Tetragonal Sr4BiSb from first principles

This crystal was modelled from Ba4BiSb (I4mm; itself made from Ba2Bi by substitution) by replacing Ba by Sr.

Method
GPAW relaxed the cell in PBEsol, with GPAW's PBE PAW data sets, plane waves to 550 eV, Gaussian smearing of 0.1 eV. A copy was also relaxed with the machine-learned potential SevenNet-0 and LDA (VASP).

Computing times, on virtual CPUs of a shared server
Method | k-points | One run
PBEsol (GPAW) | 7×7×7 | 4.5 min on 6 CPUs
LDA (VASP) | 7×7×7 | not given
LAK (VASP) | 7×7×7 | not given
SevenNet-0 | n/a | under 1 s on 1 CPU
One run is the wall time to compute the 6-atom cell from scratch, at fixed geometry with those k-points, plus any analysis of its bands, orbitals and charges, which differs between methods.

Structure
The crystal is tetragonal (I4mm). Its primitive cell in fractional coordinates:
a, b, c = 5.008, 5.008, 9.559 Å; α, β, γ = 105.19°, 74.81°, 90°
Sb 0.1344 0.8656 0.7312
Sr 0.0016 0.4984 0.9968
Sr 0.6767 0.3233 0.6465
Sr 0.3211 0.6789 0.3578
Sr 0.5016 0.9984 0.9968
Bi 0.8646 0.1354 0.2709

Properties
Property | Method and value
Formation energy (eV/atom) | PBEsol gives −0.838, SevenNet-0 gives −0.838, LDA gives −0.876
Volume per atom (Å³) | PBEsol gives 37.11, SevenNet-0 gives 39.13, LDA gives 35.64
Bulk modulus (GPa) | SevenNet-0 gives 23

It has no band gap in PBEsol.

Stability
At 0 K, local-orbital LDA in the program SIESTA finds no imaginary vibration at the zone centre.